Relaxed structures: HfZr

In HfZr, every Zr atom was replaced by Al, Mn, Ga or Lu. Each began in the structure of HfZr, and the atoms and the lattice relaxed within its symmetry.

HfGa (P-6m2), relaxed in PBE:
{"group": "P-6m2", "cell": {"a": 3.124, "c": 4.642}, "sites": [["Ga", "1a", 0, 0, 0], ["Hf", "1d", "1/3", "2/3", 0.5]]}

HfLu (P-6m2), relaxed in PBE:
{"group": "P-6m2", "cell": {"a": 3.328, "c": 5.233}, "sites": [["Hf", "1d", "1/3", "2/3", 0.5], ["Lu", "1a", 0, 0, 0]]}

HfLu (P-6m2), held on the lattice of HfZr, relaxed in PBE:
{"group": "P-6m2", "cell": {"a": 3.217, "c": 5.127}, "sites": [["Hf", "1d", "1/3", "2/3", 0.5], ["Lu", "1a", 0, 0, 0]]}
